Relaxed structures: Ga3BP4

In Ga3BP4, every Ga atom was replaced by Al or In. Each began in the structure of Ga3BP4, and the atoms and the lattice relaxed within its symmetry.

Ga3BP4 (Amm2), relaxed in HSE06 (VASP):
{"group": "Amm2", "cell": {"a": 3.687, "b": 7.401, "c": 10.543}, "sites": [["B", "2a", 0, 0, 0.0027], ["Ga", "2a", 0, 0, 0.5019], ["Ga", "4e", 0.5, 0.2495, 0.2494], ["P", "2b", 0.5, 0, 0.3757], ["P", "2b", 0.5, 0, 0.8937], ["P", "4d", 0, 0.226, 0.1137]]}

Ga3BP4 (Amm2), relaxed in PBEsol (ABINIT):
{"group": "Amm2", "cell": {"a": 3.674, "b": 7.38, "c": 10.504}, "sites": [["B", "2a", 0, 0, 0.0024], ["Ga", "2a", 0, 0, 0.5024], ["Ga", "4e", 0.5, 0.2498, 0.7494], ["P", "2b", 0.5, 0, 0.3756], ["P", "2b", 0.5, 0, 0.894], ["P", "4d", 0, 0.2256, 0.1135]]}

Ga3BP4 (Amm2), relaxed in LDA (VASP):
{"group": "Amm2", "cell": {"a": 3.648, "b": 7.325, "c": 10.425}, "sites": [["B", "2a", 0, 0, 0.0022], ["Ga", "2a", 0, 0, 0.5023], ["Ga", "4e", 0.5, 0.2497, 0.7494], ["P", "2b", 0.5, 0, 0.3756], ["P", "2b", 0.5, 0, 0.8937], ["P", "4d", 0, 0.226, 0.1137]]}

Ga3BP4 (Amm2), relaxed in SCAN+rVV10 (VASP):
{"group": "Amm2", "cell": {"a": 3.671, "b": 7.367, "c": 10.518}, "sites": [["B", "2a", 0, 0, 0.0033], ["Ga", "2a", 0, 0, 0.5017], ["Ga", "4e", 0.5, 0.2497, 0.7491], ["P", "2b", 0.5, 0, 0.3751], ["P", "2b", 0.5, 0, 0.8936], ["P", "4d", 0, 0.227, 0.1141]]}

Ga3BP4 (Amm2), relaxed in WC (SIESTA):
{"group": "Amm2", "cell": {"a": 3.698, "b": 7.429, "c": 10.571}, "sites": [["B", "2a", 0, 0, 0.0021], ["Ga", "2a", 0, 0, 0.5024], ["Ga", "4e", 0.5, 0.2496, 0.7494], ["P", "2b", 0.5, 0, 0.3755], ["P", "2b", 0.5, 0, 0.8939], ["P", "4d", 0, 0.226, 0.1137]]}

Al3BP4 (Amm2), relaxed in HSE06 (VASP):
{"group": "Amm2", "cell": {"a": 3.685, "b": 7.43, "c": 10.59}, "sites": [["Al", "2a", 0, 0, 0.5028], ["Al", "4e", 0.5, 0.2491, 0.2495], ["B", "2a", 0, 0, 0.0021], ["P", "2b", 0.5, 0, 0.376], ["P", "2b", 0.5, 0, 0.8936], ["P", "4d", 0, 0.2251, 0.1133]]}

Al3BP4 (Amm2), relaxed in PBEsol (ABINIT):
{"group": "Amm2", "cell": {"a": 3.679, "b": 7.431, "c": 10.586}, "sites": [["Al", "2a", 0, 0, 0.5036], ["Al", "4e", 0.5, 0.2496, 0.2495], ["B", "2a", 0, 0, 0.0016], ["P", "2b", 0.5, 0, 0.3761], ["P", "2b", 0.5, 0, 0.894], ["P", "4d", 0, 0.224, 0.1128]]}

Al3BP4 (Amm2), relaxed in SCAN+rVV10 (VASP):
{"group": "Amm2", "cell": {"a": 3.684, "b": 7.417, "c": 10.583}, "sites": [["Al", "2a", 0, 0, 0.5008], ["Al", "4e", 0.5, 0.2488, 0.7495], ["B", "2a", 0, 0, 0.0037], ["P", "2b", 0.5, 0, 0.3741], ["P", "2b", 0.5, 0, 0.8947], ["P", "4d", 0, 0.2274, 0.1138]]}

Al3BP4 (Amm2), relaxed in WC (SIESTA):
{"group": "Amm2", "cell": {"a": 3.701, "b": 7.473, "c": 10.641}, "sites": [["Al", "2a", 0, 0, 0.5035], ["Al", "4e", 0.5, 0.2497, 0.2496], ["B", "2a", 0, 0, 0.0014], ["P", "2b", 0.5, 0, 0.376], ["P", "2b", 0.5, 0, 0.8936], ["P", "4d", 0, 0.2248, 0.1132]]}

In3BP4 (Amm2), unstable to distortion according to a learned potential, relaxed in HSE06 (VASP):
{"group": "Amm2", "cell": {"a": 3.923, "b": 7.863, "c": 11.27}, "sites": [["B", "2a", 0, 0, 0.0057], ["In", "2a", 0, 0, 0.5041], ["In", "4e", 0.5, 0.249, 0.7486], ["P", "2b", 0.5, 0, 0.3762], ["P", "2b", 0.5, 0, 0.9013], ["P", "4d", 0, 0.2133, 0.1078]]}

In3BP4 (Amm2), unstable to distortion according to a learned potential, relaxed in PBEsol (ABINIT):
{"group": "Amm2", "cell": {"a": 3.91, "b": 7.854, "c": 11.224}, "sites": [["B", "2a", 0, 0, 0.0049], ["In", "2a", 0, 0, 0.5051], ["In", "4e", 0.5, 0.2479, 0.7486], ["P", "2b", 0.5, 0, 0.376], ["P", "2b", 0.5, 0, 0.9023], ["P", "4d", 0, 0.212, 0.1072]]}

In3BP4 (Amm2), unstable to distortion according to a learned potential, relaxed in LDA (VASP):
{"group": "Amm2", "cell": {"a": 3.88, "b": 7.794, "c": 11.135}, "sites": [["B", "2a", 0, 0, 0.0046], ["In", "2a", 0, 0, 0.5054], ["In", "4e", 0.5, 0.248, 0.7487], ["P", "2b", 0.5, 0, 0.3761], ["P", "2b", 0.5, 0, 0.902], ["P", "4d", 0, 0.2123, 0.1074]]}

In3BP4 (Amm2), unstable to distortion according to a learned potential, relaxed in SCAN+rVV10 (VASP):
{"group": "Amm2", "cell": {"a": 3.916, "b": 7.844, "c": 11.24}, "sites": [["B", "2a", 0, 0, 0.0068], ["In", "2a", 0, 0, 0.5028], ["In", "4e", 0.5, 0.2474, 0.7489], ["P", "2b", 0.5, 0, 0.3751], ["P", "2b", 0.5, 0, 0.902], ["P", "4d", 0, 0.2143, 0.1077]]}

In3BP4 (Amm2), unstable to distortion according to a learned potential, relaxed in WC (SIESTA):
{"group": "Amm2", "cell": {"a": 3.934, "b": 7.906, "c": 11.293}, "sites": [["B", "2a", 0, 0, 0.0043], ["In", "2a", 0, 0, 0.5051], ["In", "4e", 0.5, 0.2479, 0.7487], ["P", "2b", 0.5, 0, 0.3759], ["P", "2b", 0.5, 0, 0.9021], ["P", "4d", 0, 0.2128, 0.1076]]}

In3BP4 (Amm2), held on the lattice of Ga3BP4, relaxed in HSE06 (VASP):
{"group": "Amm2", "cell": {"a": 3.687, "b": 7.4, "c": 10.544}, "sites": [["B", "2a", 0, 0, 0.9954], ["In", "2a", 0, 0, 0.5143], ["In", "4e", 0.5, 0.2465, 0.7483], ["P", "2b", 0.5, 0, 0.3796], ["P", "2b", 0.5, 0, 0.9007], ["P", "4d", 0, 0.2059, 0.1067]]}

In3BP4 (Amm2), held on the lattice of Ga3BP4, relaxed in PBEsol (ABINIT):
{"group": "Amm2", "cell": {"a": 3.675, "b": 7.38, "c": 10.5}, "sites": [["B", "2a", 0, 0, 0.9893], ["In", "2a", 0, 0, 0.5216], ["In", "4e", 0.5, 0.2498, 0.2479], ["P", "2b", 0.5, 0, 0.3845], ["P", "2b", 0.5, 0, 0.8976], ["P", "4d", 0, 0.1999, 0.1056]]}

In3BP4 (Amm2), held on the lattice of Ga3BP4, relaxed in r2SCAN (VASP):
{"group": "Amm2", "cell": {"a": 3.69, "b": 7.398, "c": 10.529}, "sites": [["B", "2a", 0, 0, 0.9955], ["In", "2a", 0, 0, 0.5144], ["In", "4e", 0.5, 0.2458, 0.7482], ["P", "2b", 0.5, 0, 0.3795], ["P", "2b", 0.5, 0, 0.9009], ["P", "4d", 0, 0.2058, 0.1066]]}

In3BP4 (Amm2), held on the lattice of Ga3BP4, relaxed in SCAN+rVV10 (VASP):
{"group": "Amm2", "cell": {"a": 3.674, "b": 7.366, "c": 10.515}, "sites": [["B", "2a", 0, 0, 0.9987], ["In", "2a", 0, 0, 0.5105], ["In", "4e", 0.5, 0.2409, 0.7483], ["P", "2b", 0.5, 0, 0.3754], ["P", "2b", 0.5, 0, 0.9043], ["P", "4d", 0, 0.2084, 0.1072]]}

In3BP4 (Amm2), held on the lattice of Ga3BP4, relaxed in WC (SIESTA):
{"group": "Amm2", "cell": {"a": 3.699, "b": 7.429, "c": 10.567}, "sites": [["B", "2a", 0, 0, 0.9895], ["In", "2a", 0, 0, 0.5208], ["In", "4e", 0.5, 0.2497, 0.748], ["P", "2b", 0.5, 0, 0.3839], ["P", "2b", 0.5, 0, 0.8977], ["P", "4d", 0, 0.2011, 0.1061]]}
